Tetragonal Ti2Ir3Pt3B2 from first principles

Ti2Ir3Pt3B2 was modelled from Hf2Rh3Pt3B2 (P4mm; itself made from ScRh3B by substitution) by replacing Rh by Ir, then replacing Hf by Ti.

How was it computed?
We optimised the atoms and lattice with plane-wave PBE, keeping the symmetry. For comparison we relaxed it with the machine-learned potential MACE-MPA-0 and r2SCAN.

Computing times, on virtual CPUs of a shared Intel Xeon (Granite Rapids) server
Method | k-points | One run
PBE | 8×8×4 | 1.9 min on 1 CPU
r2SCAN | 8×8×4 | 79 s on 1 CPU
MACE-MPA-0 | n/a | under 1 s on 1 CPU
One run is the wall time to compute the 10-atom cell from scratch, at fixed geometry with those k-points, plus any analysis of its bands, orbitals and charges, which differs between methods.

A machine-learned potential finds that this structure, once disturbed, distorts and gains at least 151 meV per atom. The density of states is a broadened average over interpolated bands, and can be 20% or more from the value at the Fermi level itself.

Where are the atoms?
data_Ti2Ir3Pt3B2
_symmetry_space_group_name_H-M 'P4mm'
_symmetry_Int_Tables_number 99
_cell_length_a 3.912
_cell_length_b 3.912
_cell_length_c 9.597
_cell_angle_alpha 90
_cell_angle_beta 90
_cell_angle_gamma 90
loop_
_atom_site_label
_atom_site_fract_x
_atom_site_fract_y
_atom_site_fract_z
B1 0.5 0.5 0.194
B2 0.5 0.5 0.6975
Ir1 0.5 0.5 0.4912
Ir2 0 0.5 0.7844
Ti1 0 0 0.976
Ti2 0 0 0.5109
Pt1 0.5 0.5 0.9864
Pt2 0 0.5 0.2876

What does the calculation predict?
Property | PBE | MACE-MPA-0 | r2SCAN
Formation energy (eV/atom) | −0.426 | −0.409 | −0.474
Volume per atom (Å³) | 14.68 | 14.71 | 14.47
Density of states at E_F (states/eV per atom) | 0.50 | n/a | 0.44

It has no band gap in PBE, and the states at the Fermi level are mainly Ti d, Ir d and Pt d.

What is known of its stability?
At 0 K, MACE-MPA-0 finds it unstable, with imaginary vibration at the zone centre (down to 67i cm⁻¹).